WAgGa (P4/nmm)

This crystal was built from VAgGa (P4/nmm) by replacing V by W.

r2SCAN: meta-GGA DFT, gave the structure
PBEsol: plane-wave DFT, relaxed for itself

Computing times, on virtual CPUs of a shared Intel Xeon server
Method | k-points | One run
r2SCAN | 11×11×4 | 66 s on 1 CPU
PBEsol | 11×11×4 | 46 s on 1 CPU
r2SCAN+SOC | 11×11×4 | 3.1 min on 16 CPUs
HSE12 | 9×9×3 | 72 s on 4 CPUs
HSE06 | 9×9×3 | 41 s on 4 CPUs
One run is the wall time to compute the 6-atom cell from scratch, at fixed geometry with those k-points, plus any analysis of its bands, orbitals and charges, which differs between methods.

The plasma energy is the unscreened one, from the bands' slopes on the Fermi surface, which was sampled on a fine grid of its own, and not on the k-mesh. It is not the plasmon's energy, which is shifted by transitions between bands. Among metals that have been measured, Drude fits to optical data mostly come within 10% of such values for simple and noble metals. They are up to about 40% lower for transition metals and their compounds, and lower still for strongly correlated ones. The mean over directions is a root mean square. Spin-orbit coupling can matter with W: in tests on metals with 5d elements, it lowered the plasma energy by 5% typically and 17% at most. The resistivity is only the part that phonons cause in a perfect, ordered crystal, by the Boltzmann equation with harmonic phonons and no thermal expansion. In tests, half of 74 compounds measured 1.1 to 2 times r2SCAN's value, or 1.2 to 2.1 times PBEsol's, in part from their defects. A quarter measured more, carbides often several times as much, and a few about a third less than was computed. Spin-orbit coupling is left out, and can matter with W: in tests with Ta, W, Re, Ir and Pt, leaving it out put the resistivity 4 to 36% low. The mean over directions is the inverse of the mean conductivity, and is near a polycrystal's value.

Property | Method and value
Formation energy (eV/atom) | r2SCAN gives 0.113, PBEsol gives 0.067
Volume per atom (Å³) | r2SCAN gives 16.14, PBEsol gives 15.80
Resistivity from phonons at 300 K (mean over directions), in μΩ cm | r2SCAN gives 33.8, PBEsol gives 33.8
Drude plasma energy (mean over directions), in eV | r2SCAN gives 3.11, PBEsol gives 2.97

It has no band gap in r2SCAN. It has none in HSE12 or HSE06 either.

At 0 K, r2SCAN finds no imaginary vibration in a supercell of 192 atoms. In r2SCAN it is unstable against its elements.

The crystal is tetragonal (P4/nmm). Its primitive cell in JSON:
{"lattice_angstrom": [[3.2208, 0.0, 0.0], [0.0, 3.2208, 0.0], [0.0, 0.0, 9.3368]], "species": ["W", "W", "Ga", "Ga", "Ag", "Ag"], "fractional": [[0.5, 0.0, 0.073], [0.0, 0.5, 0.927], [0.5, 0.0, 0.7646], [0.0, 0.5, 0.2354], [0.5, 0.0, 0.4028], [0.0, 0.5, 0.5972]]}